Computed properties of Ag2Au2As3PO8 (Pm)

This crystal was derived from AuPS2 (Pm) by replacing S by O, then making a 2 + 2 superlattice of Au and Ag (100) planes (on the ordered crystal's own axes), then replacing 75% of the P by As in an ordered pattern.

We optimised the atoms and lattice with plane-wave r2SCAN+D3(BJ) in VASP, keeping the symmetry. We then ran the hybrid HSE06+D3(BJ) (VASP) on the result. For comparison we relaxed it with rev-vdW-DF2 (VASP).

Computing times, on virtual CPUs of a shared Intel Xeon server
Method | k-points | One run
r2SCAN+D3(BJ) (VASP) | 9×5×2 | not given
r2SCAN+D3(BJ) (GPAW) | 9×5×2 | 13 min on 8 CPUs
rev-vdW-DF2 (VASP) | 9×5×2 | not given
OFR2 (VASP) | 9×5×2 | not given
HSE06+D3(BJ) (VASP) | 6×3×1 | not given
One run is the wall time to compute the 16-atom cell from scratch, at fixed geometry with those k-points, plus any analysis of its bands, orbitals and charges, which differs between methods. Semilocal runs correct the energies, forces and stresses of HSE06+D3(BJ) (VASP) for a coarse k-mesh, and a single run's time leaves them out.

The formation energy's elemental references include orthorhombic P. The HSE06+D3(BJ) k-mesh is coarse, which can put its gap about 0.1 eV off.

Method | Band gap (eV) | Formation energy (eV/atom) | Volume per atom (Å³) | Harmonic-mean electron mass (m_e)
r2SCAN+D3(BJ) | 0.45 | −0.854 | 14.96 | 0.679
HSE06+D3(BJ) | 1.10 | n/a | n/a | n/a
rev-vdW-DF2 | 0.16 | −0.817 | 15.34 | n/a

In r2SCAN+D3(BJ) the gap is indirect; the valence edge is mainly Au d. The machine-learned potential MACE-MPA-0+D3(BJ) has no result, as it relaxes the crystal to another structure.

Its r2SCAN+D3(BJ) energy of mixing from AgAuP2O4 and AgAuAs2O4 in the Pm structure is +4 meV/atom.

The crystal is monoclinic (Pm). Its primitive cell in extended XYZ format, in Å:
16
Lattice="0 -2.8668 0 -5.4012 0 -0.4825 0.1328 0 -15.4426" pbc="T T T"
As -3.848 0 -15.176
As 0.007 0 -7.358
As -1.847 0 -11.317
P -4.459 0 -3.783
O -0.585 0 -12.414
O -2.682 0 -0.814
O -3.229 0 -4.656
O -4.211 0 -9.054
O -3.483 -1.433 -14.114
O -4.308 -1.433 -2.89
O -4.837 -1.433 -6.86
O -1.351 -1.433 -10.236
Ag -4.268 0 -11.582
Ag -2.329 0 -8.024
Au -0.636 0 -15.498
Au -1.191 0 -4.01